Crystal record: Na2CdSiSeTe3 (Cm)

Na2CdSiSeTe3 was modelled from Ag2CdSiSeTe3 (Cm) by replacing Ag by Na.

How was it computed?
r2SCAN: meta-GGA DFT (our DFT code), gave the structure
HSE06: hybrid DFT (our DFT code), relaxed for itself

Computing times, on virtual CPUs of a shared AMD EPYC server
Method | k-points | One run
r2SCAN (our DFT code) | 4×4×4 | 83 s on 1 CPU
r2SCAN+rVV10+SOC (our DFT code) | 4×4×4 | 76 s on 2 CPUs
HSE06 (our DFT code) | 3×3×3 | 1.9 min on 1 CPU
r2SCAN0+SOC (our DFT code) | 3×3×3 | 3.9 min on 16 CPUs
One run is the wall time to compute the 8-atom cell from scratch, at fixed geometry with those k-points, plus any analysis of its bands, orbitals and charges, which differs between methods. Semilocal runs correct the energies, forces and stresses of HSE06 (our DFT code) and r2SCAN0+SOC (our DFT code) for a coarse k-mesh, and a single run's time leaves them out.

The cell's proportions changed by 34% as it relaxed. Spin-orbit coupling is left out of the properties listed below, though the crystal holds Te. The HSE06 k-mesh is coarse, which can put its gap about 0.05 eV off.

Where are the atoms?
The crystal is monoclinic (Cm). Its primitive cell in JSON:
{"lattice_angstrom": [[-4.354, 1.9569, -3.664], [4.354, 1.9569, -3.664], [0.0, -7.3131, -0.9383]], "species": ["Si", "Se", "Na", "Na", "Cd", "Te", "Te", "Te"], "fractional": [[0.0273, 0.0273, 0.4712], [0.1758, 0.1758, 0.2636], [0.7034, 0.1679, 0.0363], [0.1679, 0.7034, 0.0363], [0.5192, 0.5192, 0.4835], [0.7168, 0.7168, 0.2249], [0.8605, 0.3076, 0.6987], [0.3076, 0.8605, 0.6987]]}

What is known of its stability?
At 0 K, r2SCAN finds no imaginary vibration at the zone centre.

What does the calculation predict?
Band gap (eV): r2SCAN gives 0.90, HSE06 gives 1.31
Formation energy (eV/atom): r2SCAN gives −0.663, HSE06 gives −0.646
Volume per atom (Å³): r2SCAN gives 31.17, HSE06 gives 31.44

In r2SCAN the gap is indirect; the valence edge is mainly Te p. r2SCAN0 typically makes a semiconductor's gap 0.7 eV too wide. The hybrid r2SCAN0+SOC in our DFT code disagrees on the band gap, giving 2.16 eV. PBEsol in our DFT code disagrees on the band gap, giving 0.40 eV. Local-orbital PBEsol in the program CP2K has no result, as its relaxation didn't settle in 14 steps.